Relaxed structures: In2GaAl2P5

In In2GaAl2P5, every P atom was replaced by N, As or Sb. Each began in the structure of In2GaAl2P5, and the atoms and the lattice relaxed within its symmetry.

In2GaAl2P5 (I-4m2), relaxed in OFR2 (VASP):
{"group": "I-4m2", "cell": {"a": 3.968, "c": 28.202}, "sites": [["Al", "4e", 0, 0, 0.2029], ["Ga", "2a", 0, 0, 0], ["In", "4e", 0, 0, 0.3986], ["P", "2d", 0, 0.5, 0.75], ["P", "4f", 0, 0.5, 0.1566], ["P", "4f", 0, 0.5, 0.5463]]}

In2GaAl2P5 (I-4m2), relaxed in LDA (CP2K):
{"group": "I-4m2", "cell": {"a": 3.945, "c": 27.991}, "sites": [["Al", "4e", 0, 0, 0.2029], ["Ga", "2a", 0, 0, 0], ["In", "4e", 0, 0, 0.3986], ["P", "2d", 0, 0.5, 0.75], ["P", "4f", 0, 0.5, 0.1566], ["P", "4f", 0, 0.5, 0.5464]]}

In2GaAl2N5 (I-4m2), relaxed in OFR2 (VASP):
{"group": "I-4m2", "cell": {"a": 3.278, "c": 23.326}, "sites": [["Al", "4e", 0, 0, 0.2065], ["Ga", "2a", 0, 0, 0], ["In", "4e", 0, 0, 0.3951], ["N", "2d", 0, 0.5, 0.75], ["N", "4f", 0, 0.5, 0.1639], ["N", "4f", 0, 0.5, 0.5462]]}

In2GaAl2N5 (I-4m2), relaxed in LDA (CP2K):
{"group": "I-4m2", "cell": {"a": 3.255, "c": 23.141}, "sites": [["Al", "4e", 0, 0, 0.2067], ["Ga", "2a", 0, 0, 0], ["In", "4e", 0, 0, 0.3947], ["N", "2d", 0, 0.5, 0.75], ["N", "4f", 0, 0.5, 0.1643], ["N", "4f", 0, 0.5, 0.5465]]}

In2GaAl2As5 (I-4m2), relaxed in OFR2 (VASP):
{"group": "I-4m2", "cell": {"a": 4.111, "c": 29.193}, "sites": [["Al", "4e", 0, 0, 0.2028], ["As", "2d", 0, 0.5, 0.75], ["As", "4f", 0, 0.5, 0.1563], ["As", "4f", 0, 0.5, 0.5466], ["Ga", "2a", 0, 0, 0], ["In", "4e", 0, 0, 0.3986]]}

In2GaAl2As5 (I-4m2), relaxed in LDA (CP2K):
{"group": "I-4m2", "cell": {"a": 4.093, "c": 29.008}, "sites": [["Al", "4e", 0, 0, 0.2028], ["As", "2d", 0, 0.5, 0.75], ["As", "4f", 0, 0.5, 0.1564], ["As", "4f", 0, 0.5, 0.5468], ["Ga", "2a", 0, 0, 0], ["In", "4e", 0, 0, 0.3985]]}

In2GaAl2Sb5 (I-4m2), relaxed in OFR2 (VASP):
{"group": "I-4m2", "cell": {"a": 4.44, "c": 31.408}, "sites": [["Al", "4e", 0, 0, 0.202], ["Ga", "2a", 0, 0, 0], ["In", "4e", 0, 0, 0.3993], ["Sb", "2d", 0, 0.5, 0.75], ["Sb", "4f", 0, 0.5, 0.1546], ["Sb", "4f", 0, 0.5, 0.5469]]}

In2GaAl2Sb5 (I-4m2), relaxed in LDA (CP2K):
{"group": "I-4m2", "cell": {"a": 4.41, "c": 31.16}, "sites": [["Al", "4e", 0, 0, 0.2021], ["Ga", "2a", 0, 0, 0], ["In", "4e", 0, 0, 0.3992], ["Sb", "2d", 0, 0.5, 0.75], ["Sb", "4f", 0, 0.5, 0.1549], ["Sb", "4f", 0, 0.5, 0.547]]}

In2GaAl2As5 (I-4m2), held on the lattice of In2GaAl2P5, relaxed in OFR2 (VASP):
{"group": "I-4m2", "cell": {"a": 3.969, "c": 28.203}, "sites": [["Al", "4e", 0, 0, 0.2028], ["As", "2d", 0, 0.5, 0.75], ["As", "4f", 0, 0.5, 0.1566], ["As", "4f", 0, 0.5, 0.5464], ["Ga", "2a", 0, 0, 0], ["In", "4e", 0, 0, 0.3986]]}

In2GaAl2As5 (I-4m2), held on the lattice of In2GaAl2P5, relaxed in LDA (CP2K):
{"group": "I-4m2", "cell": {"a": 3.945, "c": 27.991}, "sites": [["Al", "4e", 0, 0, 0.203], ["As", "2d", 0, 0.5, 0.75], ["As", "4f", 0, 0.5, 0.1569], ["As", "4f", 0, 0.5, 0.5465], ["Ga", "2a", 0, 0, 0], ["In", "4e", 0, 0, 0.3983]]}
